Relaxed structures: Cd2ZnSSe2

One point defect at a time was put into Cd2ZnSSe2: Cd vacancy (site 2 of 4); Zn interstitial. The perfect cell has 48 atoms. Its lattice was held, and the atoms relaxed.

A neutral Cd vacancy (site 2 of 4) in Cd2ZnSSe2 (Pm), 48-atom cell, spin-polarized, relaxed in r2SCAN:
47
Lattice="-7.2186 -8.2574 -0.0199 -7.2186 8.2574 -0.0199 7.1905 0 -10.2" pbc="T T T"
Zn 3.603 -2.088 -10.123
Zn -3.568 -1.974 -10.118
Zn -3.568 1.974 -10.118
Zn 3.603 2.088 -10.123
S 3.486 -2.076 -7.765
S 3.486 2.076 -7.765
S -3.732 -2.068 -7.748
Se -7.138 0 -7.665
S -3.732 2.068 -7.748
Se 0.071 -4.147 -7.617
Se 0.103 0 -7.609
Se 0.071 4.147 -7.617
Zn -4.748 -4.133 -7.021
Zn -4.751 0 -7.025
Zn 2.493 0 -6.977
Zn -4.748 4.133 -7.021
Cd -1.344 -2.063 -6.791
Cd -1.344 2.063 -6.791
Cd -1.351 -6.206 -6.729
Cd -1.351 6.206 -6.729
Se -4.748 -4.085 -4.542
Se -4.746 0 -4.546
Se 2.767 0 -4.549
Se -4.748 4.085 -4.542
Se -1.192 -2.101 -4.135
Se -8.657 -1.771 -4.14
Se -8.657 1.771 -4.14
Se -1.192 2.101 -4.135
Cd -5.831 -6.28 -3.561
Cd -6.117 -2.04 -3.571
Cd -6.117 2.04 -3.571
Cd -5.831 6.28 -3.561
Cd -2.453 -4.248 -3.188
Cd -2.483 0 -3.172
Cd -2.453 4.248 -3.188
Se -5.834 -6.19 -0.91
Se -5.87 -2.057 -0.916
Se -5.87 2.057 -0.916
Se -5.834 6.19 -0.91
S -9.777 -4.106 -0.655
S -9.771 0 -0.66
S -9.777 4.106 -0.655
S -2.56 0 -0.628
Cd -7.278 -4.137 -0.062
Cd -7.345 0 -0.078
Cd -0.043 0 -0.06
Cd -7.278 4.137 -0.062

A neutral Cd vacancy (site 2 of 4) in Cd2ZnSSe2 (Pm), 48-atom cell, spin-polarized, relaxed in PBEsol:
47
Lattice="-7.1579 -8.1962 -0.0151 -7.1579 8.1962 -0.0151 7.1366 0 -10.1272" pbc="T T T"
Zn 3.583 -2.074 -10.054
Zn 3.583 2.074 -10.054
Zn -3.523 -1.956 -10.042
Zn -3.523 1.956 -10.042
S -3.689 -2.051 -7.686
S 3.47 -2.062 -7.706
S -3.689 2.051 -7.686
S 3.47 2.062 -7.706
Se 0.073 -4.12 -7.563
Se -7.078 0 -7.606
Se 0.073 4.12 -7.563
Se 0.118 0 -7.535
Zn -4.697 -4.101 -6.964
Zn -4.703 0 -6.969
Zn -4.697 4.101 -6.964
Zn 2.499 0 -6.908
Cd -1.33 -6.16 -6.665
Cd -1.323 -2.05 -6.74
Cd -1.323 2.05 -6.74
Cd -1.33 6.16 -6.665
Se -4.716 -4.054 -4.498
Se -4.72 0 -4.501
Se 2.826 0 -4.489
Se -4.716 4.054 -4.498
Se -1.18 -2.089 -4.104
Se -8.616 -1.71 -4.093
Se -8.616 1.71 -4.093
Se -1.18 2.089 -4.104
Cd -5.773 -6.251 -3.536
Cd -6.087 -2.026 -3.535
Cd -6.087 2.026 -3.535
Cd -5.773 6.251 -3.536
Cd -2.425 -4.229 -3.176
Cd -2.462 0 -3.153
Cd -2.425 4.229 -3.176
Se -5.786 -6.146 -0.904
Se -5.833 -2.04 -0.903
Se -5.833 2.04 -0.903
Se -5.786 6.146 -0.904
S -9.698 -4.072 -0.657
S -9.684 0 -0.682
S -9.698 4.072 -0.657
S -2.541 0 -0.631
Cd -7.224 -4.11 -0.061
Cd -7.288 0 -0.052
Cd -0.047 0 -0.065
Cd -7.224 4.11 -0.061

A neutral Zn interstitial in Cd2ZnSSe2 (Pm), 48-atom cell, relaxed in r2SCAN:
49
Lattice="-7.2186 -8.2574 -0.0199 -7.2186 8.2574 -0.0199 7.1905 0 -10.2" pbc="T T T"
Zn -3.488 2.064 -10.168
Zn -3.656 -2.274 -10.089
Zn 3.562 -1.855 -10.069
Zn 3.698 2.064 -10.075
S -3.716 2.064 -7.817
S -3.763 -2.114 -7.745
S 3.456 -2.015 -7.725
Se -7.118 -0.008 -7.657
S 3.479 2.064 -7.729
Se 0.101 -4.121 -7.637
Se 0.072 0.009 -7.615
Se 0.072 4.12 -7.615
Zn -4.729 -0.004 -7.058
Zn -4.729 4.132 -7.058
Zn -4.761 -4.148 -6.998
Zn 2.458 0.019 -6.978
Cd -1.332 -6.193 -6.855
Cd -1.364 -2.071 -6.838
Cd -1.365 2.064 -6.795
Cd -1.364 6.199 -6.838
Se -4.707 0.01 -4.591
Se -4.707 4.119 -4.591
Se -4.747 -4.132 -4.546
Se 2.472 0.003 -4.526
Se -8.476 -2.087 -4.221
Se -1.258 -2.042 -4.201
Se -8.51 2.064 -4.189
Se -1.256 2.064 -4.164
Cd -5.962 -2.036 -3.567
Cd -5.962 6.164 -3.567
Cd -5.966 -6.193 -3.515
Cd -5.933 2.064 -3.549
Cd -9.766 -0.101 -3.15
Cd -2.547 -4.028 -3.13
Cd -2.5 0.008 -3.141
Cd -2.5 4.12 -3.141
Zn -8.557 2.064 -1.485
Se -5.762 -6.193 -0.894
Se -5.864 -2 -0.926
Se -5.759 2.064 -0.88
Se -5.864 6.129 -0.926
S -9.693 -4.201 -0.629
S -9.856 -0.297 -0.599
S -2.474 0.072 -0.609
S -9.856 4.425 -0.599
Cd -7.178 -4.119 -0.068
Cd -7.178 8.248 -0.068
Cd -7.321 -0.025 -0.025
Cd -7.321 4.154 -0.025

A neutral Zn interstitial in Cd2ZnSSe2 (Pm), 48-atom cell, relaxed in PBEsol:
49
Lattice="-7.1579 -8.1962 -0.0151 -7.1579 8.1962 -0.0151 7.1366 0 -10.1272" pbc="T T T"
Zn -3.513 2.049 -10.072
Zn -3.617 -2.212 -10.001
Zn 3.54 -1.886 -9.986
Zn 3.701 2.049 -10.009
S -3.715 -2.088 -7.673
S 3.443 -2.01 -7.658
S -3.683 2.049 -7.735
S 3.455 2.049 -7.684
Se 0.113 -4.075 -7.587
Se -7.045 -0.024 -7.603
Se 0.077 0.006 -7.554
Se 0.077 4.092 -7.554
Zn -4.677 -0.001 -6.982
Zn -4.677 4.099 -6.982
Cd -1.305 -6.147 -6.871
Zn -4.704 -4.117 -6.943
Zn 2.454 0.019 -6.928
Cd -1.342 -2.056 -6.768
Cd -1.342 6.154 -6.768
Cd -1.345 2.049 -6.744
Se -4.703 -4.102 -4.503
Se -4.676 0.019 -4.534
Se 2.455 0.004 -4.488
Se -4.676 4.079 -4.534
Se -8.412 -2.064 -4.166
Se -1.254 -2.034 -4.151
Se -8.443 2.049 -4.242
Se -1.256 2.049 -4.133
Cd -5.923 -6.147 -3.491
Cd -5.909 -2.023 -3.536
Cd -5.922 2.049 -3.504
Cd -5.909 6.121 -3.536
Cd -2.504 -4.041 -3.113
Cd -9.662 -0.057 -3.128
Cd -2.482 0.007 -3.109
Cd -2.482 4.091 -3.109
Zn -8.436 2.049 -1.53
Se -5.758 -6.147 -0.886
Se -5.815 -1.979 -0.916
Se -5.688 2.049 -0.861
Se -5.815 6.078 -0.916
S -9.613 -4.138 -0.616
S -9.782 -0.204 -0.581
S -2.455 0.04 -0.601
S -9.782 4.302 -0.581
Cd -7.129 -4.07 -0.067
Cd -7.129 8.168 -0.067
Cd -7.248 -0.005 -0.02
Cd -7.248 4.103 -0.02
